Relaxed structures: MoRh3

In MoRh3, every Rh atom was replaced by Co, Pd or Ir. Each began in the structure of MoRh3, and the atoms and the lattice relaxed within its symmetry.

MoRh3 (P63/mmc), relaxed in LDA (VASP):
{"group": "P6_3/mmc", "cell": {"a": 5.399, "c": 4.293}, "sites": [["Mo", "2d", "1/3", "2/3", 0.75], ["Rh", "6h", 0.1666, 0.3332, 0.25]]}

MoRh3 (P63/mmc), relaxed in HSE12s (our DFT code):
{"group": "P6_3/mmc", "cell": {"a": 5.425, "c": 4.27}, "sites": [["Mo", "2d", "1/3", "2/3", 0.75], ["Rh", "6h", 0.1667, 0.3334, 0.25]]}

MoCo3 (P63/mmc), spin-polarized, relaxed in LDA (VASP) (doubtful):
{"group": "P6_3/mmc", "cell": {"a": 4.998, "c": 3.989}, "sites": [["Co", "6h", 0.1612, 0.3225, 0.25], ["Mo", "2d", "1/3", "2/3", 0.75]]}

MoCo3 (P63/mmc), spin-polarized, relaxed in HSE12s (our DFT code) (doubtful):
{"group": "P6_3/mmc", "cell": {"a": 5.506, "c": 4.447}, "sites": [["Co", "6h", 0.1685, 0.3371, 0.25], ["Mo", "2d", "1/3", "2/3", 0.75]]}

MoPd3 (P63/mmc), relaxed in LDA (VASP):
{"group": "P6_3/mmc", "cell": {"a": 5.407, "c": 4.511}, "sites": [["Mo", "2d", "1/3", "2/3", 0.75], ["Pd", "6h", 0.17, 0.34, 0.25]]}

MoPd3 (P63/mmc), relaxed in HSE12s (our DFT code):
{"group": "P6_3/mmc", "cell": {"a": 5.433, "c": 4.578}, "sites": [["Mo", "2d", "1/3", "2/3", 0.75], ["Pd", "6h", 0.1699, 0.3398, 0.25]]}

MoIr3 (P63/mmc), relaxed in LDA (VASP):
{"group": "P6_3/mmc", "cell": {"a": 5.467, "c": 4.359}, "sites": [["Ir", "6h", 0.1666, 0.3332, 0.25], ["Mo", "2d", "1/3", "2/3", 0.75]]}

MoIr3 (P63/mmc), relaxed in HSE12s (our DFT code):
{"group": "P6_3/mmc", "cell": {"a": 5.455, "c": 4.351}, "sites": [["Ir", "6h", 0.1662, 0.3324, 0.25], ["Mo", "2d", "1/3", "2/3", 0.75]]}

MoCo3 (P63/mmc), held on the lattice of MoRh3, spin-polarized, relaxed in r2SCAN (our DFT code) (doubtful):
{"group": "P6_3/mmc", "cell": {"a": 5.461, "c": 4.336}, "sites": [["Co", "6h", 0.162, 0.3241, 0.25], ["Mo", "2d", "1/3", "2/3", 0.75]]}

MoCo3 (P63/mmc), held on the lattice of MoRh3, spin-polarized, relaxed in PBEsol (our DFT code):
{"group": "P6_3/mmc", "cell": {"a": 5.431, "c": 4.319}, "sites": [["Co", "6h", 0.1644, 0.3287, 0.25], ["Mo", "2d", "1/3", "2/3", 0.75]]}

MoCo3 (P63/mmc), held on the lattice of MoRh3, spin-polarized, relaxed in LDA (VASP) (doubtful):
{"group": "P6_3/mmc", "cell": {"a": 5.399, "c": 4.293}, "sites": [["Co", "6h", 0.1633, 0.3267, 0.25], ["Mo", "2d", "1/3", "2/3", 0.75]]}

MoCo3 (P63/mmc), held on the lattice of MoRh3, spin-polarized, relaxed in HSE06 (our DFT code) (doubtful):
{"group": "P6_3/mmc", "cell": {"a": 5.438, "c": 4.292}, "sites": [["Co", "6h", 0.1671, 0.3341, 0.25], ["Mo", "2d", "1/3", "2/3", 0.75]]}

MoCo3 (P63/mmc), held on the lattice of MoRh3, spin-polarized, relaxed in HSE12s (our DFT code) (doubtful):
{"group": "P6_3/mmc", "cell": {"a": 5.425, "c": 4.27}, "sites": [["Co", "6h", 0.1672, 0.3345, 0.25], ["Mo", "2d", "1/3", "2/3", 0.75]]}
